RbSnSe2S (P-1)

The starting structure is a calculated one from the Open Quantum Materials Database.

How was it computed?
Structure relaxed by r2SCAN in our DFT code. Relaxed separately: PBEsol (our DFT code) and the machine-learned potential MACE-MPA-0.

Computing times, on virtual CPUs of a shared AMD EPYC server
Method | k-points | One run
r2SCAN (our DFT code) | 4×4×4 | 1.9 min on 1 CPU
r2SCAN (VASP) | 4×4×4 | not given
PBEsol (our DFT code) | 4×4×4 | 77 s on 1 CPU
r2SCAN+rVV10 (VASP) | 4×4×4 | not given
MVS (VASP) | 4×4×4 | not given
HSE06 (VASP) | 3×2×2 | not given
RS-DDH (VASP) | 3×2×2 | not given
MACE-MPA-0 | n/a | under 1 s on 1 CPU
One run is the wall time to compute the 10-atom cell from scratch, at fixed geometry with those k-points, plus any analysis of its bands, orbitals and charges, which differs between methods. One run of RS-DDH (VASP) leaves out the run for its permittivity.

The formation energy's elemental references include the S8 molecule.

Where are the atoms?
The crystal is triclinic (P-1). Its primitive cell in extended XYZ format, in Å:
10
Lattice="6.9244 0.0149 -0.0597 -2.1364 7.0021 0.1132 -3.1161 -2.7907 6.722" pbc="T T T"
S -0.645 4.236 1.58
S 2.316 -0.009 5.196
Se -1.97 2.576 4.307
Se 3.642 1.651 2.468
Se -1.063 -1.105 6.185
Se 2.735 5.332 0.59
Rb 0.179 0.281 2.464
Rb 1.493 3.945 4.311
Sn -2.482 0.987 6.291
Sn 4.154 3.239 0.485

Rb has 2 S at 3.46 to 3.48 and 5 Se at 3.54 to 3.81 Å; Sn has 2 S at 2.43 to 2.57 and 3 Se at 2.53 to 2.81 Å.

What does the calculation predict?
Property | Method and value
Formation energy (eV/atom) | r2SCAN gives −0.814, PBEsol gives −0.678, MACE-MPA-0 gives −0.694
Mean static permittivity | PBEsol gives 12.6
Bulk modulus (GPa) | PBEsol gives 14, MACE-MPA-0 gives 15
Mean electronic permittivity | PBEsol gives 6.23
Shear modulus (GPa) | PBEsol gives 6, MACE-MPA-0 gives 5

What is known of its stability?
At 0 K, PBEsol finds no imaginary vibration at the zone centre.